Monoclinic KAgAlF6 from first principles

This crystal was derived from RbAgGaF6 (C2) by replacing Ga by Al, then replacing Rb by K.

Method
We optimised the atoms and lattice with plane-wave r2SCAN in our DFT code, keeping the symmetry. For comparison we relaxed it with the hybrid HSE06 (our DFT code) and PBEsol (our DFT code).

Computing times, on virtual CPUs of a shared AMD EPYC server
Method | k-points | One run
r2SCAN (our DFT code) | 6×6×5 | 51 s on 1 CPU
PBEsol (our DFT code) | 6×6×5 | 37 s on 1 CPU
r2SCAN+SOC (our DFT code) | 6×6×5 | 76 s on 2 CPUs
HSE06 (our DFT code) | 6×6×5 | 80 s on 4 CPUs
One run is the wall time to compute the 9-atom cell from scratch, at fixed geometry with those k-points, plus any analysis of its bands, orbitals and charges, which differs between methods.

HSE06 tends to make a metal's bands too wide and its moments too large, so a GGA is often nearer to measurement. The density of states is a broadened average over interpolated bands, and can be 20% or more from the value at the Fermi level itself.

Structure
The crystal is monoclinic (C2). Its primitive cell in JSON:
{"lattice_angstrom": [[2.8104, -4.6191, -0.0029], [2.8104, 4.6191, -0.0029], [-0.1551, 0.0, 5.4623]], "species": ["F", "F", "F", "F", "F", "F", "Al", "K", "Ag"], "fractional": [[0.6348, 0.6021, 0.6943], [0.3979, 0.3652, 0.3057], [0.9196, 0.336, 0.7056], [0.664, 0.0804, 0.2944], [0.3848, 0.0568, 0.67], [0.9432, 0.6152, 0.33], [0.6649, 0.3351, 0.5], [0.9983, 0.0017, 0.0], [0.3277, 0.6723, 0.5]]}

Properties
Formation energy (eV/atom): r2SCAN gives −2.792, HSE06 gives −2.621, PBEsol gives −2.560
Volume per atom (Å³): r2SCAN gives 15.76, HSE06 gives 16.19, PBEsol gives 15.87
Bulk modulus (GPa): PBEsol gives 32
Density of states at E_F (states/eV per atom): r2SCAN gives 0.63, HSE06 gives 0.55, PBEsol gives 0.70

It has no band gap in r2SCAN, and the states at the Fermi level are mainly Ag d and F p. It has none in HSE06 either. Local-orbital LDA in the program CP2K disagrees on the density of states at E_F, giving 0.91 states/eV per atom.

Stability
At 0 K, r2SCAN finds a vibration that is very soft or unstable, though PBEsol finds no imaginary vibration at the zone centre. The machine-learned potential SevenNet-l3i5 relaxes the crystal into a higher symmetry, or very nearly so.